Relaxed structures: LuMnO3

The amount of Pb in LuMnO3 was varied, by putting it in place of one Mn atom in cells of 40 and 20 atoms. In each cell the atoms and the lattice relaxed.

LuMnO3 (Pnma), spin-polarized, relaxed in r2SCAN:
{"group": "Pnma", "cell": {"a": 5.762, "b": 7.31, "c": 5.194}, "sites": [["Lu", "4c", 0.0855, 0.25, 0.4805], ["Mn", "4a", 0, 0, 0], ["O", "4c", 0.0447, 0.75, 0.1238], ["O", "8d", 0.1717, 0.5581, 0.6976]]}

LuMnO3 (Pnma), spin-polarized, relaxed in PBEsol:
{"group": "Pnma", "cell": {"a": 5.553, "b": 7.47, "c": 5.148}, "sites": [["Lu", "4c", 0.0771, 0.25, 0.4775], ["Mn", "4a", 0, 0, 0], ["O", "4c", 0.0414, 0.75, 0.1193], ["O", "8d", 0.1897, 0.5598, 0.6929]]}

LuMnO3 (Pnma), spin-polarized, relaxed in r2SCAN+rVV10:
{"group": "Pnma", "cell": {"a": 5.741, "b": 7.292, "c": 5.174}, "sites": [["Lu", "4c", 0.0855, 0.25, 0.48], ["Mn", "4a", 0, 0, 0], ["O", "4c", 0.0442, 0.75, 0.1237], ["O", "8d", 0.1728, 0.558, 0.6968]]}

Pb substituting for Mn in LuMnO3 (Pnma), 12.5% Pb, spin-polarized, relaxed in r2SCAN:
{"group": "P-1", "cell": {"a": 7.828, "b": 7.863, "c": 9.028, "alpha": 113.34, "beta": 111.36, "gamma": 95.94}, "sites": [["Lu", "2i", 0.1587, 0.0863, 0.7375], ["Lu", "2i", 0.1771, 0.5917, 0.7481], ["Lu", "2i", 0.3314, 0.9055, 0.2513], ["Lu", "2i", 0.3544, 0.4409, 0.2573], ["Mn", "1c", 0, 0.5, 0], ["Mn", "1d", 0.5, 0, 0], ["Mn", "1e", 0.5, 0.5, 0], ["Mn", "2i", 0.245, 0.7474, 0.4983], ["Mn", "2i", 0.2551, 0.2569, 0.5012], ["O", "2i", 0.0149, 0.2437, 0.9094], ["O", "2i", 0.0405, 0.7155, 0.5601], ["O", "2i", 0.0842, 0.5242, 0.2448], ["O", "2i", 0.1584, 0.9947, 0.4516], ["O", "2i", 0.2533, 0.888, 0.9517], ["O", "2i", 0.2593, 0.1862, 0.281], ["O", "2i", 0.2662, 0.5912, 0.0567], ["O", "2i", 0.2977, 0.3456, 0.7496], ["O", "2i", 0.3427, 0.524, 0.564], ["O", "2i", 0.4047, 0.9604, 0.748], ["O", "2i", 0.4442, 0.2896, 0.0467], ["O", "2i", 0.4456, 0.7805, 0.4316], ["Pb", "1a", 0, 0, 0]]}

Pb substituting for Mn in LuMnO3 (Pnma), 12.5% Pb, spin-polarized, relaxed in PBEsol:
{"group": "P-1", "cell": {"a": 7.783, "b": 7.834, "c": 8.977, "alpha": 113.42, "beta": 111.29, "gamma": 96.07}, "sites": [["Lu", "2i", 0.1593, 0.0859, 0.7373], ["Lu", "2i", 0.1777, 0.591, 0.7479], ["Lu", "2i", 0.3313, 0.9058, 0.2523], ["Lu", "2i", 0.3551, 0.443, 0.2572], ["Mn", "1c", 0, 0.5, 0], ["Mn", "1d", 0.5, 0, 0], ["Mn", "1e", 0.5, 0.5, 0], ["Mn", "2i", 0.245, 0.7463, 0.4987], ["Mn", "2i", 0.2544, 0.2566, 0.5003], ["O", "2i", 0.0132, 0.2431, 0.9078], ["O", "2i", 0.0382, 0.7158, 0.56], ["O", "2i", 0.085, 0.5257, 0.2464], ["O", "2i", 0.1591, 0.9946, 0.4523], ["O", "2i", 0.2536, 0.8869, 0.953], ["O", "2i", 0.2604, 0.1873, 0.2812], ["O", "2i", 0.2696, 0.5904, 0.0567], ["O", "2i", 0.2988, 0.3457, 0.7495], ["O", "2i", 0.3421, 0.5247, 0.5637], ["O", "2i", 0.4047, 0.9588, 0.7485], ["O", "2i", 0.4429, 0.2876, 0.045], ["O", "2i", 0.4481, 0.7816, 0.4334], ["Pb", "1a", 0, 0, 0]]}

Pb substituting for Mn in LuMnO3 (Pnma), 12.5% Pb, spin-polarized, relaxed in r2SCAN+rVV10:
{"group": "P-1", "cell": {"a": 7.801, "b": 7.827, "c": 9.001, "alpha": 113.23, "beta": 111.43, "gamma": 95.98}, "sites": [["Lu", "2i", 0.1585, 0.0844, 0.738], ["Lu", "2i", 0.1776, 0.5914, 0.7481], ["Lu", "2i", 0.3312, 0.9056, 0.2515], ["Lu", "2i", 0.3546, 0.4409, 0.2569], ["Mn", "1c", 0, 0.5, 0], ["Mn", "1d", 0.5, 0, 0], ["Mn", "1e", 0.5, 0.5, 0], ["Mn", "2i", 0.2451, 0.7473, 0.498], ["Mn", "2i", 0.2552, 0.2564, 0.5013], ["O", "2i", 0.016, 0.2437, 0.9096], ["O", "2i", 0.0394, 0.7156, 0.5596], ["O", "2i", 0.0843, 0.5245, 0.2448], ["O", "2i", 0.1585, 0.9932, 0.4514], ["O", "2i", 0.2518, 0.8887, 0.9501], ["O", "2i", 0.2592, 0.1863, 0.281], ["O", "2i", 0.2668, 0.5916, 0.0563], ["O", "2i", 0.298, 0.3444, 0.7496], ["O", "2i", 0.3426, 0.5243, 0.5636], ["O", "2i", 0.4057, 0.9599, 0.7478], ["O", "2i", 0.4458, 0.2887, 0.0474], ["O", "2i", 0.4471, 0.7807, 0.4321], ["Pb", "1a", 0, 0, 0]]}

Pb substituting for Mn in LuMnO3 (Pnma), 25% Pb, spin-polarized, relaxed in r2SCAN:
20
Lattice="-0.0158 0.2222 5.0776 5.5454 -0.1252 -0.0181 -0.1632 8.6992 0.3224" pbc="T T T"
Pb 0 0 0
Mn -0.082 4.35 0.161
Lu 3.11 2.411 0.386
O 0.189 6.157 0.802
O 1.551 3.855 1.118
O 1.712 1.023 1.313
O 4.413 3.772 1.67
O 4.274 0.933 1.813
O 3 6.121 1.957
Mn 2.765 0.049 2.53
Lu 0.328 2.47 2.52
Mn 2.683 4.398 2.691
Lu 5.038 6.326 2.862
O 2.367 2.675 3.425
O 1.093 7.863 3.569
O 0.954 5.024 3.712
O 3.655 7.773 4.069
O 3.816 4.941 4.264
O 5.178 2.639 4.579
Lu 2.257 6.385 4.996

Pb substituting for Mn in LuMnO3 (Pnma), 25% Pb, spin-polarized, relaxed in PBEsol:
20
Lattice="0.0047 0.2125 5.0363 5.516 -0.1237 0.0044 -0.1591 8.6744 0.3035" pbc="T T T"
Pb 0 0 0
Mn -0.08 4.337 0.152
Lu 3.097 2.406 0.401
O 0.182 6.144 0.766
O 1.571 3.856 1.135
O 1.701 1.02 1.321
O 4.36 3.785 1.703
O 4.252 0.948 1.823
O 2.987 6.1 1.94
Mn 2.76 0.044 2.52
Lu 0.337 2.475 2.501
Mn 2.681 4.382 2.672
Lu 5.025 6.288 2.843
O 2.374 2.663 3.405
O 1.11 7.816 3.521
O 1.002 4.978 3.641
O 3.661 7.743 4.023
O 3.791 4.907 4.21
O 5.18 2.619 4.578
Lu 2.264 6.357 4.943

Pb substituting for Mn in LuMnO3 (Pnma), 25% Pb, spin-polarized, relaxed in r2SCAN+rVV10:
20
Lattice="-0.0078 0.2135 5.0606 5.5341 -0.1135 -0.0097 -0.1457 8.625 0.3094" pbc="T T T"
Pb 0 0 0
Mn -0.073 4.313 0.155
Lu 3.115 2.393 0.381
O 0.189 6.117 0.782
O 1.569 3.835 1.115
O 1.718 1.01 1.295
O 4.407 3.764 1.683
O 4.277 0.93 1.821
O 2.996 6.095 1.955
Mn 2.763 0.05 2.525
Lu 0.341 2.446 2.512
Mn 2.69 4.363 2.68
Lu 5.039 6.279 2.848
O 2.384 2.63 3.405
O 1.104 7.795 3.54
O 0.974 4.961 3.678
O 3.663 7.715 4.066
O 3.812 4.89 4.245
O 5.192 2.608 4.579
Lu 2.266 6.332 4.979
